Relaxed structures: Hf2ZrNbO8

Biaxial strain was applied to Hf2ZrNbO8 in the (001) plane. Positive strain is tensile. Indices refer to the conventional cell of the ordered crystal (Pmm2). On the tetragonal axes of the simpler crystal in which Nb and Hf aren't told apart, (001) is of the type {001}. The atoms and the rest of the lattice relaxed, so that the only stress is the imposed one.

Hf2ZrNbO8 (Pmm2), -2% biaxial strain in the (001) plane, relaxed in PBE (VASP):
{"group": "Pmm2", "cell": {"a": 3.52, "b": 3.52, "c": 10.516}, "sites": [["Hf", "1a", 0, 0, 0.5009], ["Hf", "1d", 0.5, 0.5, 0.7517], ["Nb", "1a", 0, 0, 0.9992], ["O", "1b", 0, 0.5, 0.0936], ["O", "1b", 0, 0.5, 0.3488], ["O", "1b", 0, 0.5, 0.5996], ["O", "1b", 0, 0.5, 0.8505], ["O", "1c", 0.5, 0, 0.1475], ["O", "1c", 0.5, 0, 0.4024], ["O", "1c", 0.5, 0, 0.6532], ["O", "1c", 0.5, 0, 0.9042], ["Zr", "1d", 0.5, 0.5, 0.2483]]}

Hf2ZrNbO8 (Pmm2), -1% biaxial strain in the (001) plane, relaxed in PBE (VASP):
{"group": "Pmm2", "cell": {"a": 3.555, "b": 3.556, "c": 10.455}, "sites": [["Hf", "1a", 0, 0, 0.5009], ["Hf", "1d", 0.5, 0.5, 0.7518], ["Nb", "1a", 0, 0, 0.9992], ["O", "1b", 0, 0.5, 0.0934], ["O", "1b", 0, 0.5, 0.3483], ["O", "1b", 0, 0.5, 0.5992], ["O", "1b", 0, 0.5, 0.8503], ["O", "1c", 0.5, 0, 0.1478], ["O", "1c", 0.5, 0, 0.4027], ["O", "1c", 0.5, 0, 0.6536], ["O", "1c", 0.5, 0, 0.9046], ["Zr", "1d", 0.5, 0.5, 0.2482]]}

Hf2ZrNbO8 (Pmm2), +1% biaxial strain in the (001) plane, relaxed in PBE (VASP):
{"group": "Pmm2", "cell": {"a": 3.627, "b": 3.627, "c": 10.357}, "sites": [["Hf", "1a", 0, 0, 0.5008], ["Hf", "1d", 0.5, 0.5, 0.752], ["Nb", "1a", 0, 0, 0.9993], ["O", "1b", 0, 0.5, 0.0924], ["O", "1b", 0, 0.5, 0.347], ["O", "1b", 0, 0.5, 0.598], ["O", "1b", 0, 0.5, 0.8492], ["O", "1c", 0.5, 0, 0.1489], ["O", "1c", 0.5, 0, 0.4038], ["O", "1c", 0.5, 0, 0.6549], ["O", "1c", 0.5, 0, 0.9057], ["Zr", "1d", 0.5, 0.5, 0.2481]]}

Hf2ZrNbO8 (Pmm2), +2% biaxial strain in the (001) plane, relaxed in PBE (VASP):
{"group": "Pmm2", "cell": {"a": 3.663, "b": 3.663, "c": 10.318}, "sites": [["Hf", "1a", 0, 0, 0.5008], ["Hf", "1d", 0.5, 0.5, 0.752], ["Nb", "1a", 0, 0, 0.9994], ["O", "1b", 0, 0.5, 0.0917], ["O", "1b", 0, 0.5, 0.3461], ["O", "1b", 0, 0.5, 0.5972], ["O", "1b", 0, 0.5, 0.8485], ["O", "1c", 0.5, 0, 0.1496], ["O", "1c", 0.5, 0, 0.4046], ["O", "1c", 0.5, 0, 0.6557], ["O", "1c", 0.5, 0, 0.9064], ["Zr", "1d", 0.5, 0.5, 0.248]]}

Hf2ZrNbO8 (Pmm2), +2% biaxial strain in the (001) plane, other dimensions held, relaxed in PBE (VASP):
{"group": "Pmm2", "cell": {"a": 3.663, "b": 3.663, "c": 10.402}, "sites": [["Hf", "1a", 0, 0, 0.5008], ["Hf", "1d", 0.5, 0.5, 0.7519], ["Nb", "1a", 0, 0, 0.9993], ["O", "1b", 0, 0.5, 0.0904], ["O", "1b", 0, 0.5, 0.3449], ["O", "1b", 0, 0.5, 0.5959], ["O", "1b", 0, 0.5, 0.8471], ["O", "1c", 0.5, 0, 0.151], ["O", "1c", 0.5, 0, 0.4059], ["O", "1c", 0.5, 0, 0.657], ["O", "1c", 0.5, 0, 0.9077], ["Zr", "1d", 0.5, 0.5, 0.2481]]}
